Relaxed structures: YScPt4Al2

In YScPt4Al2, one Al atom in 8 was replaced by Ni, Ge or Sn. All runs used one cell of 32 atoms, in which the atoms and the lattice relaxed.

YScPt4Al2 (P-6m2), relaxed in r2SCAN+rVV10:
{"group": "P-6m2", "cell": {"a": 4.263, "c": 8.957}, "sites": [["Al", "2i", "2/3", "1/3", 0.2584], ["Pt", "2g", 0, 0, 0.3446], ["Pt", "2h", "1/3", "2/3", 0.1739], ["Sc", "1d", "1/3", "2/3", 0.5], ["Y", "1a", 0, 0, 0]]}

YScPt4Al2 (P-6m2), relaxed in HSE06:
{"group": "P-6m2", "cell": {"a": 4.276, "c": 8.976}, "sites": [["Al", "2i", "2/3", "1/3", 0.2585], ["Pt", "2g", 0, 0, 0.3438], ["Pt", "2h", "1/3", "2/3", 0.1748], ["Sc", "1d", "1/3", "2/3", 0.5], ["Y", "1a", 0, 0, 0]]}

Ni substituting for Al in YScPt4Al2 (P-6m2), 1 in 8, relaxed in r2SCAN:
{"group": "P3m1", "cell": {"a": 8.547, "c": 8.96}, "sites": [["Al", "1a", 0, 0, 0.7403], ["Al", "3d", 0.0003, 0.5002, 0.7413], ["Al", "3d", 0.0008, 0.5004, 0.2593], ["Ni", "1a", 0, 0, 0.2575], ["Pt", "1b", "1/3", "2/3", 0.1672], ["Pt", "1b", "1/3", "2/3", 0.8293], ["Pt", "1c", "2/3", "1/3", 0.3461], ["Pt", "1c", "2/3", "1/3", 0.655], ["Pt", "3d", 0.167, 0.3341, 0.6564], ["Pt", "3d", 0.1679, 0.3359, 0.3413], ["Pt", "3d", 0.3337, 0.1668, 0.8239], ["Pt", "3d", 0.3345, 0.1672, 0.1795], ["Sc", "1b", "1/3", "2/3", 0.4971], ["Sc", "3d", 0.3265, 0.1633, 0.4979], ["Y", "1c", "2/3", "1/3", 0.0023], ["Y", "3d", 0.1629, 0.3257, 0.0022]]}

Ni substituting for Al in YScPt4Al2 (P-6m2), 1 in 8, relaxed in PBEsol:
{"group": "P3m1", "cell": {"a": 8.53, "c": 8.831}, "sites": [["Al", "1a", 0, 0, 0.7404], ["Al", "3d", 0.0002, 0.5001, 0.7412], ["Al", "3d", 0.0007, 0.5003, 0.2594], ["Ni", "1a", 0, 0, 0.259], ["Pt", "1b", "1/3", "2/3", 0.1667], ["Pt", "1b", "1/3", "2/3", 0.8303], ["Pt", "1c", "2/3", "1/3", 0.345], ["Pt", "1c", "2/3", "1/3", 0.6556], ["Pt", "3d", 0.167, 0.3341, 0.6569], ["Pt", "3d", 0.1675, 0.335, 0.3406], ["Pt", "3d", 0.3337, 0.1668, 0.8255], ["Pt", "3d", 0.3338, 0.1669, 0.1777], ["Sc", "1b", "1/3", "2/3", 0.4973], ["Sc", "3d", 0.3261, 0.163, 0.4979], ["Y", "1c", "2/3", "1/3", 0.002], ["Y", "3d", 0.163, 0.326, 0.002]]}

Ni substituting for Al in YScPt4Al2 (P-6m2), 1 in 8, relaxed in r2SCAN+rVV10:
{"group": "P3m1", "cell": {"a": 8.525, "c": 8.916}, "sites": [["Al", "1a", 0, 0, 0.7402], ["Al", "3d", 0.0003, 0.5002, 0.7413], ["Al", "3d", 0.0008, 0.5004, 0.2592], ["Ni", "1a", 0, 0, 0.2581], ["Pt", "1b", "1/3", "2/3", 0.167], ["Pt", "1b", "1/3", "2/3", 0.8298], ["Pt", "1c", "2/3", "1/3", 0.3458], ["Pt", "1c", "2/3", "1/3", 0.6549], ["Pt", "3d", 0.167, 0.3341, 0.6564], ["Pt", "3d", 0.1678, 0.3357, 0.3414], ["Pt", "3d", 0.3337, 0.1669, 0.8246], ["Pt", "3d", 0.3342, 0.1671, 0.1787], ["Sc", "1b", "1/3", "2/3", 0.4972], ["Sc", "3d", 0.3265, 0.1633, 0.4979], ["Y", "1c", "2/3", "1/3", 0.0021], ["Y", "3d", 0.1629, 0.3259, 0.0021]]}

Ni substituting for Al in YScPt4Al2 (P-6m2), 1 in 8, relaxed in HSE06:
{"group": "P3m1", "cell": {"a": 8.556, "c": 8.928}, "sites": [["Al", "1a", 0, 0, 0.7406], ["Al", "3d", 0.0003, 0.5002, 0.7408], ["Al", "3d", 0.0007, 0.5003, 0.2603], ["Ni", "1a", 0, 0, 0.2547], ["Pt", "1b", "1/3", "2/3", 0.1676], ["Pt", "1b", "1/3", "2/3", 0.8296], ["Pt", "1c", "2/3", "1/3", 0.3445], ["Pt", "1c", "2/3", "1/3", 0.6559], ["Pt", "3d", 0.167, 0.3341, 0.6581], ["Pt", "3d", 0.1683, 0.3365, 0.3406], ["Pt", "3d", 0.3336, 0.1668, 0.8233], ["Pt", "3d", 0.3354, 0.1677, 0.1793], ["Sc", "1b", "1/3", "2/3", 0.4975], ["Sc", "3d", 0.326, 0.163, 0.4972], ["Y", "1c", "2/3", "1/3", 0.0021], ["Y", "3d", 0.1628, 0.3255, 0.0029]]}

Ge substituting for Al in YScPt4Al2 (P-6m2), 1 in 8, relaxed in r2SCAN:
{"group": "P3m1", "cell": {"a": 8.555, "c": 8.993}, "sites": [["Al", "1a", 0, 0, 0.7424], ["Al", "3d", 0.0002, 0.5001, 0.2588], ["Al", "3d", 0.5001, 0.0003, 0.7416], ["Ge", "1a", 0, 0, 0.2549], ["Pt", "1b", "1/3", "2/3", 0.1749], ["Pt", "1b", "1/3", "2/3", 0.8253], ["Pt", "1c", "2/3", "1/3", 0.3433], ["Pt", "1c", "2/3", "1/3", 0.6541], ["Pt", "3d", 0.1664, 0.3329, 0.6559], ["Pt", "3d", 0.1674, 0.3348, 0.3457], ["Pt", "3d", 0.3336, 0.1668, 0.8249], ["Pt", "3d", 0.3346, 0.1673, 0.1747], ["Sc", "1b", "1/3", "2/3", 0.4986], ["Sc", "3d", 0.3337, 0.1668, 0.5001], ["Y", "1c", "2/3", "1/3", 0.0008], ["Y", "3d", 0.1669, 0.3338, 0.0002]]}

Ge substituting for Al in YScPt4Al2 (P-6m2), 1 in 8, relaxed in PBEsol:
{"group": "P3m1", "cell": {"a": 8.538, "c": 8.865}, "sites": [["Al", "1a", 0, 0, 0.7424], ["Al", "3d", 0.0002, 0.5001, 0.2587], ["Al", "3d", 0.5001, 0.0002, 0.7417], ["Ge", "1a", 0, 0, 0.2552], ["Pt", "1b", "1/3", "2/3", 0.1737], ["Pt", "1b", "1/3", "2/3", 0.8272], ["Pt", "1c", "2/3", "1/3", 0.3426], ["Pt", "1c", "2/3", "1/3", 0.6548], ["Pt", "3d", 0.1665, 0.333, 0.6567], ["Pt", "3d", 0.1672, 0.3343, 0.3448], ["Pt", "3d", 0.3336, 0.1668, 0.8264], ["Pt", "3d", 0.3346, 0.1673, 0.173], ["Sc", "1b", "1/3", "2/3", 0.4991], ["Sc", "3d", 0.3336, 0.1668, 0.5001], ["Y", "1c", "2/3", "1/3", 0.0003], ["Y", "3d", 0.1669, 0.3338, 0.0002]]}

Ge substituting for Al in YScPt4Al2 (P-6m2), 1 in 8, relaxed in r2SCAN+rVV10:
{"group": "P3m1", "cell": {"a": 8.533, "c": 8.947}, "sites": [["Al", "1a", 0, 0, 0.7423], ["Al", "3d", 0.0002, 0.5001, 0.2588], ["Al", "3d", 0.5001, 0.0002, 0.7416], ["Ge", "1a", 0, 0, 0.2551], ["Pt", "1b", "1/3", "2/3", 0.1744], ["Pt", "1b", "1/3", "2/3", 0.8261], ["Pt", "1c", "2/3", "1/3", 0.3432], ["Pt", "1c", "2/3", "1/3", 0.6542], ["Pt", "3d", 0.1665, 0.3329, 0.6561], ["Pt", "3d", 0.1673, 0.3346, 0.3454], ["Pt", "3d", 0.3336, 0.1668, 0.8256], ["Pt", "3d", 0.3346, 0.1673, 0.174], ["Sc", "1b", "1/3", "2/3", 0.4988], ["Sc", "3d", 0.3336, 0.1668, 0.5], ["Y", "1c", "2/3", "1/3", 0.0006], ["Y", "3d", 0.1669, 0.3338, 0.0003]]}

Ge substituting for Al in YScPt4Al2 (P-6m2), 1 in 8, relaxed in HSE06:
{"group": "P3m1", "cell": {"a": 8.556, "c": 8.969}, "sites": [["Al", "1a", 0, 0, 0.7426], ["Al", "3d", 0, 0.5, 0.2593], ["Al", "3d", 0.5002, 0.0004, 0.7412], ["Ge", "1a", 0, 0, 0.2551], ["Pt", "1b", "1/3", "2/3", 0.1764], ["Pt", "1b", "1/3", "2/3", 0.8253], ["Pt", "1c", "2/3", "1/3", 0.3412], ["Pt", "1c", "2/3", "1/3", 0.6549], ["Pt", "3d", 0.1665, 0.333, 0.657], ["Pt", "3d", 0.1669, 0.3339, 0.3446], ["Pt", "3d", 0.3337, 0.1669, 0.825], ["Pt", "3d", 0.3339, 0.1669, 0.1744], ["Sc", "1b", "1/3", "2/3", 0.4985], ["Sc", "3d", 0.3339, 0.1669, 0.4998], ["Y", "1c", "2/3", "1/3", 0.0008], ["Y", "3d", 0.1671, 0.3343, 0.0004]]}

Sn substituting for Al in YScPt4Al2 (P-6m2), 1 in 8, relaxed in r2SCAN:
{"group": "P3m1", "cell": {"a": 8.609, "c": 8.982}, "sites": [["Al", "1a", 0, 0, 0.7419], ["Al", "3d", 0.0001, 0.5, 0.7416], ["Al", "3d", 0.0003, 0.5002, 0.258], ["Pt", "1b", "1/3", "2/3", 0.1732], ["Pt", "1b", "1/3", "2/3", 0.8253], ["Pt", "1c", "2/3", "1/3", 0.3441], ["Pt", "1c", "2/3", "1/3", 0.6551], ["Pt", "3d", 0.1662, 0.3324, 0.6571], ["Pt", "3d", 0.1722, 0.3444, 0.3479], ["Pt", "3d", 0.3331, 0.1665, 0.8243], ["Pt", "3d", 0.3433, 0.1716, 0.1712], ["Sc", "1b", "1/3", "2/3", 0.5022], ["Sc", "3d", 0.3371, 0.1686, 0.5011], ["Sn", "1a", 0, 0, 0.2594], ["Y", "1c", "2/3", "1/3", 0.997], ["Y", "3d", 0.1678, 0.3356, 0.9994]]}

Sn substituting for Al in YScPt4Al2 (P-6m2), 1 in 8, relaxed in PBEsol:
{"group": "P3m1", "cell": {"a": 8.592, "c": 8.855}, "sites": [["Al", "1a", 0, 0, 0.7423], ["Al", "3d", 0.0001, 0.5, 0.7416], ["Al", "3d", 0.0001, 0.5001, 0.2578], ["Pt", "1b", "1/3", "2/3", 0.1719], ["Pt", "1b", "1/3", "2/3", 0.8272], ["Pt", "1c", "2/3", "1/3", 0.3431], ["Pt", "1c", "2/3", "1/3", 0.6555], ["Pt", "3d", 0.1662, 0.3324, 0.658], ["Pt", "3d", 0.1722, 0.3444, 0.3469], ["Pt", "3d", 0.3331, 0.1665, 0.8258], ["Pt", "3d", 0.3431, 0.1715, 0.1697], ["Sc", "1b", "1/3", "2/3", 0.5024], ["Sc", "3d", 0.3368, 0.1684, 0.5009], ["Sn", "1a", 0, 0, 0.2596], ["Y", "1c", "2/3", "1/3", 0.9967], ["Y", "3d", 0.1677, 0.3354, 0.9996]]}

Sn substituting for Al in YScPt4Al2 (P-6m2), 1 in 8, relaxed in r2SCAN+rVV10:
{"group": "P3m1", "cell": {"a": 8.588, "c": 8.935}, "sites": [["Al", "1a", 0, 0, 0.7415], ["Al", "3d", 0.0001, 0.5001, 0.7416], ["Al", "3d", 0.0003, 0.5001, 0.2579], ["Pt", "1b", "1/3", "2/3", 0.1726], ["Pt", "1b", "1/3", "2/3", 0.8261], ["Pt", "1c", "2/3", "1/3", 0.3438], ["Pt", "1c", "2/3", "1/3", 0.6553], ["Pt", "3d", 0.1662, 0.3324, 0.6573], ["Pt", "3d", 0.1721, 0.3443, 0.3476], ["Pt", "3d", 0.3331, 0.1665, 0.825], ["Pt", "3d", 0.3431, 0.1715, 0.1706], ["Sc", "1b", "1/3", "2/3", 0.5023], ["Sc", "3d", 0.3371, 0.1685, 0.501], ["Sn", "1a", 0, 0, 0.2597], ["Y", "1c", "2/3", "1/3", 0.9969], ["Y", "3d", 0.1677, 0.3354, 0.9995]]}

Sn substituting for Al in YScPt4Al2 (P-6m2), 1 in 8, relaxed in HSE06:
{"group": "P3m1", "cell": {"a": 8.612, "c": 8.957}, "sites": [["Al", "1a", 0, 0, 0.7422], ["Al", "3d", 0.0002, 0.5001, 0.2583], ["Al", "3d", 0.5, 0, 0.7413], ["Pt", "1b", "1/3", "2/3", 0.1744], ["Pt", "1b", "1/3", "2/3", 0.825], ["Pt", "1c", "2/3", "1/3", 0.3423], ["Pt", "1c", "2/3", "1/3", 0.656], ["Pt", "3d", 0.1662, 0.3324, 0.6581], ["Pt", "3d", 0.1718, 0.3436, 0.3467], ["Pt", "3d", 0.3332, 0.1666, 0.8243], ["Pt", "3d", 0.3425, 0.1713, 0.1714], ["Sc", "1b", "1/3", "2/3", 0.5018], ["Sc", "3d", 0.3373, 0.1687, 0.501], ["Sn", "1a", 0, 0, 0.2592], ["Y", "1c", "2/3", "1/3", 0.9973], ["Y", "3d", 0.168, 0.336, 0.9995]]}
